Relaxed structures: Pb2Sn2MgS5

Hydrostatic pressure was applied to Pb2Sn2MgS5. The atoms and the lattice relaxed at each pressure.

Pb2Sn2MgS5 (R3m), at 2 GPa, relaxed in r2SCAN (VASP):
{"group": "R3m", "cell": {"a": 4.017, "c": 50.037}, "sites": [["Mg", "3a", 0, 0, 0.2005], ["Pb", "3a", 0, 0, 0.8036], ["Pb", "3a", 0, 0, 0.9984], ["S", "3a", 0, 0, 0.1014], ["S", "3a", 0, 0, 0.296], ["S", "3a", 0, 0, 0.5073], ["S", "3a", 0, 0, 0.7012], ["S", "3a", 0, 0, 0.8946], ["Sn", "3a", 0, 0, 0.401], ["Sn", "3a", 0, 0, 0.5959]]}

Pb2Sn2MgS5 (R3m), at 2 GPa, relaxed in PBEsol (VASP):
{"group": "R3m", "cell": {"a": 3.982, "c": 49.422}, "sites": [["Mg", "3a", 0, 0, 0.7994], ["Pb", "3a", 0, 0, 0.0015], ["Pb", "3a", 0, 0, 0.1964], ["S", "3a", 0, 0, 0.1053], ["S", "3a", 0, 0, 0.2988], ["S", "3a", 0, 0, 0.4927], ["S", "3a", 0, 0, 0.704], ["S", "3a", 0, 0, 0.8987], ["Sn", "3a", 0, 0, 0.4041], ["Sn", "3a", 0, 0, 0.599]]}

Pb2Sn2MgS5 (R3m), at 4 GPa, relaxed in r2SCAN (VASP):
{"group": "R3m", "cell": {"a": 3.977, "c": 49.66}, "sites": [["Mg", "3a", 0, 0, 0.2005], ["Pb", "3a", 0, 0, 0.8037], ["Pb", "3a", 0, 0, 0.9984], ["S", "3a", 0, 0, 0.1013], ["S", "3a", 0, 0, 0.2959], ["S", "3a", 0, 0, 0.5075], ["S", "3a", 0, 0, 0.7013], ["S", "3a", 0, 0, 0.8946], ["Sn", "3a", 0, 0, 0.4011], ["Sn", "3a", 0, 0, 0.5958]]}

Pb2Sn2MgS5 (R3m), at 4 GPa, relaxed in PBEsol (VASP):
{"group": "R3m", "cell": {"a": 3.944, "c": 49.064}, "sites": [["Mg", "3a", 0, 0, 0.7994], ["Pb", "3a", 0, 0, 0.0016], ["Pb", "3a", 0, 0, 0.1963], ["S", "3a", 0, 0, 0.1054], ["S", "3a", 0, 0, 0.2988], ["S", "3a", 0, 0, 0.4926], ["S", "3a", 0, 0, 0.7042], ["S", "3a", 0, 0, 0.8987], ["Sn", "3a", 0, 0, 0.4041], ["Sn", "3a", 0, 0, 0.5989]]}

Pb2Sn2MgS5 (R3m), at 6 GPa, relaxed in r2SCAN (VASP):
{"group": "R3m", "cell": {"a": 3.941, "c": 49.333}, "sites": [["Mg", "3a", 0, 0, 0.2006], ["Pb", "3a", 0, 0, 0.8038], ["Pb", "3a", 0, 0, 0.9984], ["S", "3a", 0, 0, 0.1013], ["S", "3a", 0, 0, 0.2957], ["S", "3a", 0, 0, 0.5076], ["S", "3a", 0, 0, 0.7013], ["S", "3a", 0, 0, 0.8945], ["Sn", "3a", 0, 0, 0.4011], ["Sn", "3a", 0, 0, 0.5957]]}

Pb2Sn2MgS5 (R3m), at 6 GPa, relaxed in PBEsol (VASP):
{"group": "R3m", "cell": {"a": 3.907, "c": 48.786}, "sites": [["Mg", "3a", 0, 0, 0.2006], ["Pb", "3a", 0, 0, 0.8037], ["Pb", "3a", 0, 0, 0.9984], ["S", "3a", 0, 0, 0.1013], ["S", "3a", 0, 0, 0.2957], ["S", "3a", 0, 0, 0.5075], ["S", "3a", 0, 0, 0.7013], ["S", "3a", 0, 0, 0.8946], ["Sn", "3a", 0, 0, 0.4011], ["Sn", "3a", 0, 0, 0.5958]]}

Pb2Sn2MgS5 (R3m), at 8 GPa, relaxed in r2SCAN (VASP):
{"group": "R3m", "cell": {"a": 3.908, "c": 49.051}, "sites": [["Mg", "3a", 0, 0, 0.2006], ["Pb", "3a", 0, 0, 0.8038], ["Pb", "3a", 0, 0, 0.9984], ["S", "3a", 0, 0, 0.1013], ["S", "3a", 0, 0, 0.2956], ["S", "3a", 0, 0, 0.5077], ["S", "3a", 0, 0, 0.7013], ["S", "3a", 0, 0, 0.8945], ["Sn", "3a", 0, 0, 0.4011], ["Sn", "3a", 0, 0, 0.5957]]}

Pb2Sn2MgS5 (R3m), at 8 GPa, relaxed in PBEsol (VASP):
{"group": "R3m", "cell": {"a": 3.869, "c": 48.618}, "sites": [["Mg", "3a", 0, 0, 0.2006], ["Pb", "3a", 0, 0, 0.8038], ["Pb", "3a", 0, 0, 0.9984], ["S", "3a", 0, 0, 0.1013], ["S", "3a", 0, 0, 0.2955], ["S", "3a", 0, 0, 0.5077], ["S", "3a", 0, 0, 0.7013], ["S", "3a", 0, 0, 0.8945], ["Sn", "3a", 0, 0, 0.4011], ["Sn", "3a", 0, 0, 0.5957]]}
